Relaxed structures: CuInTe2

In CuInTe2, every Cu atom was replaced by Li or Ag. Each began in the structure of CuInTe2, and the atoms and the lattice relaxed within its symmetry.

CuInTe2 (I-42d), relaxed in PBE (VASP):
{"group": "I-42d", "cell": {"a": 6.295, "c": 12.639}, "sites": [["Cu", "4a", 0, 0, 0], ["In", "4b", 0, 0, 0.5], ["Te", "8d", 0.215, 0.25, 0.125]]}

CuInTe2 (I-42d), relaxed in PBE+D3 (CP2K):
{"group": "I-42d", "cell": {"a": 6.235, "c": 12.538}, "sites": [["Cu", "4a", 0, 0, 0], ["In", "4b", 0, 0, 0.5], ["Te", "8d", 0.2156, 0.25, 0.125]]}

LiInTe2 (I-42d), relaxed in PBE (VASP):
{"group": "I-42d", "cell": {"a": 6.525, "c": 12.806}, "sites": [["In", "4b", 0, 0, 0.5], ["Li", "4a", 0, 0, 0], ["Te", "8d", 0.2421, 0.25, 0.125]]}

AgInTe2 (I-42d), relaxed in PBE+D3 (CP2K):
{"group": "I-42d", "cell": {"a": 6.492, "c": 12.889}, "sites": [["Ag", "4a", 0, 0, 0], ["In", "4b", 0, 0, 0.5], ["Te", "8d", 0.2442, 0.25, 0.125]]}
